Crystal record: BaLu2MnF10 (I4/mmm)

The starting structure is that of BaCaLu2F10 (I4/mmm), with Ca replaced by Mn. With the Lu_3 pseudopotential, Lu's bonds to O and F come out up to about 1% shorter than in all-electron runs with the same functional, and volumes up to 4% smaller.

VASP relaxed the atoms and the lattice in PBE+U, with PBE PAW potentials (F, Mn_pv, Ba_sv_GW, Lu_3), a 520 eV cutoff, Gaussian smearing of 0.05 eV, U = 3.9 eV on Mn d and 4×4×4 k-points along the computed cell's own vectors. r2SCAN was run once at that geometry, with no U, from the same starting spins. The spins are collinear and spin–orbit coupling is left out, so no moment has an orbital part. An atom's moment is the part within a sphere round it, so the atoms' moments needn't add up to the cell's. In a test, such moments on V to Ni lay typically 0.2 to 0.4 μB from measured ordered moments. In a test, a search of spin orders like the one below ended with antiparallel spins for three in four known antiferromagnets, and with parallel ones for seven in eight ferromagnets.

Computing times, on virtual CPUs of a shared Intel Xeon server
Method | k-points | Work | Runs | Total CPU time
PBE+U (VASP) | 4×4×4 | 1 cell of 28 atoms, relaxed | 3 | 3.3 h
r2SCAN (VASP) | 4×4×4 | 1 cell of 28 atoms, fixed geometry | 1 | 2.4 h
A total includes any relaxation, mostly from another method's geometry, and further runs for band edges, spin states, other properties or references, whose cells and meshes can differ.

The PBE+U formation energy is against the pure elements, each relaxed by the same method but with no U on Mn. It includes the fitted corrections of Wang et al. (2021) that the Materials Project uses: −0.462 eV for each F and −1.668 eV for each Mn. In a test on known compounds, such values lay typically 0.05 eV per atom from measured enthalpies, and over 0.18 in one case of ten. It doesn't show whether the crystal is stable against other compounds.

The crystal is tetragonal (I4/mmm). Its 28-atom cell in POSCAR format:
BaLu2MnF10
1.0
-4.0136 4.0136 5.7296
4.0136 -4.0136 5.7296
4.0136 4.0136 -5.7296
F Mn Ba Lu
20 2 2 4
Direct
0.1657 0.5 0.6657
0.4937 0.4937 0.6602
0.4937 0.8335 0
0.5 0.1657 0.6657
0.1665 0.1665 0.6602
0.5063 0.1665 0
0.5 0.8343 0.3343
0.5063 0.5063 0.3398
0.1665 0.5063 0
0.8343 0.5 0.3343
0.8335 0.8335 0.3398
0.8335 0.4937 0
0.1192 0.8893 0.2299
0.1107 0.3406 0.2299
0.1107 0.8808 0.7701
0.6594 0.8893 0.7701
0.8808 0.1107 0.7701
0.8893 0.6594 0.7701
0.8893 0.1192 0.2299
0.3406 0.1107 0.2299
0.7498 0.7498 0
0.2502 0.2502 0
0.25 0.75 0.5
0.75 0.25 0.5
0.2378 0.7622 0
0.2378 0.2378 0.4757
0.7622 0.2378 0
0.7622 0.7622 0.5243

Spin moments in μB, in the same order of atoms:
PBE+U: 0.00 0.02 0.02 0.00 0.02 0.02 0.00 0.02 0.02 0.00 0.02 0.02 0.01 0.01 0.01 0.01 0.01 0.01 0.01 0.01 4.69 4.69 0.00 0.00 0.01 0.01 0.01 0.01
r2SCAN: 0.00 0.02 0.02 0.00 0.02 0.02 0.00 0.02 0.02 0.00 0.02 0.02 0.01 0.01 0.01 0.01 0.01 0.01 0.01 0.01 4.64 4.64 0.00 0.00 0.01 0.01 0.01 0.01

Net spin moment of the 28-atom cell: PBE+U gives 10.00 μB, r2SCAN gives 10.00 μB
Formation energy: PBE+U gives −4.115 eV/atom
Volume: PBE+U gives 13.19 Å³ per atom

In PBE+U the state given has parallel spins, and a gap at the computed k-points. Its spins started with sizes of 5 μB on Mn. The crystal was first relaxed from a start with parallel spins, and one other pattern of signs was then tried at that geometry. The first state is the one given. The other had antiparallel spins that cancel, and lay within 1 meV per atom of Mn of it, above or below. So small a difference leaves the true order open. The relaxation kept the symmetry of the atoms and their starting spins. Any distortions of under 0.02 Å were then averaged out.